Relaxed structures: WMoTe4

In strained WMoTe4, one Te atom in 16 (next to 3 W) was replaced by Br, Sb or I. All runs used one cell of 24 atoms, in which the atoms and the lattice normal to the strained plane relaxed.

WMoTe4 (P-6m2), under +1% of biaxial strain in the (0001) plane, relaxed in rev-vdW-DF2 (VASP):
{"group": "P-6m2", "cell": {"a": 3.571, "c": 13.997}, "sites": [["Mo", "1d", "1/3", "2/3", 0.5], ["Te", "2h", "1/3", "2/3", 0.1293], ["Te", "2i", "2/3", "1/3", 0.3712], ["W", "1e", "2/3", "1/3", 0]]}

Br substituting for Te (next to 3 W) in WMoTe4 (P-6m2), under +1% of biaxial strain in the (0001) plane, 1 in 16, relaxed in rev-vdW-DF2 (VASP):
{"group": "P3m1", "cell": {"a": 7.141, "c": 14.043}, "sites": [["Br", "1a", 0, 0, 0.8574], ["Mo", "1a", 0, 0, 0.5005], ["Mo", "3d", 0.0016, 0.5008, 0.5014], ["Te", "1a", 0, 0, 0.149], ["Te", "1b", "1/3", "2/3", 0.3717], ["Te", "1b", "1/3", "2/3", 0.6305], ["Te", "3d", 0.3331, 0.1665, 0.6291], ["Te", "3d", 0.335, 0.1675, 0.3731], ["Te", "3d", 0.5035, 0.0071, 0.875], ["Te", "3d", 0.5054, 0.0109, 0.1205], ["W", "1b", "1/3", "2/3", 0.9988], ["W", "3d", 0.2796, 0.1398, 0.9983]]}

Sb substituting for Te (next to 3 W) in WMoTe4 (P-6m2), under +1% of biaxial strain in the (0001) plane, 1 in 16, relaxed in rev-vdW-DF2 (VASP):
{"group": "P3m1", "cell": {"a": 7.141, "c": 13.75}, "sites": [["Mo", "1a", 0, 0, 0.5005], ["Mo", "3d", 0.5001, 0.0002, 0.5007], ["Sb", "1a", 0, 0, 0.8634], ["Te", "1a", 0, 0, 0.1313], ["Te", "1b", "1/3", "2/3", 0.3699], ["Te", "1b", "1/3", "2/3", 0.6315], ["Te", "3d", 0.0001, 0.5001, 0.1304], ["Te", "3d", 0.3325, 0.1662, 0.6318], ["Te", "3d", 0.3334, 0.1667, 0.3698], ["Te", "3d", 0.5005, 0.001, 0.8688], ["W", "1b", "1/3", "2/3", 0.9996], ["W", "3d", 0.3301, 0.165, 0.9997]]}

I substituting for Te (next to 3 W) in WMoTe4 (P-6m2), under +1% of biaxial strain in the (0001) plane, 1 in 16, relaxed in rev-vdW-DF2 (VASP):
{"group": "P3m1", "cell": {"a": 7.141, "c": 14.161}, "sites": [["I", "1a", 0, 0, 0.8489], ["Mo", "1a", 0, 0, 0.4994], ["Mo", "3d", 0.0023, 0.5012, 0.4996], ["Te", "1a", 0, 0, 0.1498], ["Te", "1b", "1/3", "2/3", 0.3708], ["Te", "1b", "1/3", "2/3", 0.6283], ["Te", "3d", 0.3346, 0.1673, 0.6263], ["Te", "3d", 0.3346, 0.1673, 0.3726], ["Te", "3d", 0.5038, 0.0076, 0.8787], ["Te", "3d", 0.505, 0.0101, 0.1224], ["W", "1b", "1/3", "2/3", 0.0013], ["W", "3d", 0.2811, 0.1406, 0.0008]]}
